Relaxed structures: Pb3CdTe4

In Pb3CdTe4, every Te atom was replaced by S or Se. Each began in the structure of Pb3CdTe4, and the atoms and the lattice relaxed within its symmetry.

Pb3CdTe4 (C2/m), relaxed in HSE06 (our DFT code):
{"group": "C2/m", "cell": {"a": 15.007, "b": 4.53, "c": 7.853, "beta": 99.74}, "sites": [["Cd", "2a", 0, 0, 0], ["Pb", "2d", 0, 0.5, 0.5], ["Pb", "4i", 0.2465, 0, 0.7509], ["Te", "4i", 0.1153, 0.5, 0.8867], ["Te", "4i", 0.1237, 0, 0.3615]]}

Pb3CdS4 (C2/m), relaxed in PBEsol (our DFT code):
{"group": "C2/m", "cell": {"a": 13.511, "b": 4.085, "c": 7.111, "beta": 100.18}, "sites": [["Cd", "2a", 0, 0, 0], ["Pb", "2d", 0, 0.5, 0.5], ["Pb", "4i", 0.2493, 0, 0.7552], ["S", "4i", 0.1137, 0.5, 0.89], ["S", "4i", 0.1217, 0, 0.3547]]}

Pb3CdS4 (C2/m), relaxed in r2SCAN (our DFT code):
{"group": "C2/m", "cell": {"a": 13.683, "b": 4.133, "c": 7.207, "beta": 100.41}, "sites": [["Cd", "2a", 0, 0, 0], ["Pb", "2d", 0, 0.5, 0.5], ["Pb", "4i", 0.2479, 0.5, 0.2425], ["S", "4i", 0.115, 0.5, 0.89], ["S", "4i", 0.1201, 0, 0.3517]]}

Pb3CdS4 (C2/m), relaxed in LDA (CP2K):
{"group": "C2/m", "cell": {"a": 13.345, "b": 4.041, "c": 7.014, "beta": 99.97}, "sites": [["Cd", "2a", 0, 0, 0], ["Pb", "2d", 0, 0.5, 0.5], ["Pb", "4i", 0.2493, 0, 0.7541], ["S", "4i", 0.1145, 0.5, 0.8883], ["S", "4i", 0.1226, 0, 0.3583]]}

Pb3CdSe4 (C2/m), relaxed in HSE06 (our DFT code):
{"group": "C2/m", "cell": {"a": 14.168, "b": 4.278, "c": 7.44, "beta": 100.08}, "sites": [["Cd", "2a", 0, 0, 0], ["Pb", "2d", 0, 0.5, 0.5], ["Pb", "4i", 0.25, 0, 0.7552], ["Se", "4i", 0.1147, 0.5, 0.8884], ["Se", "4i", 0.1221, 0, 0.3569]]}
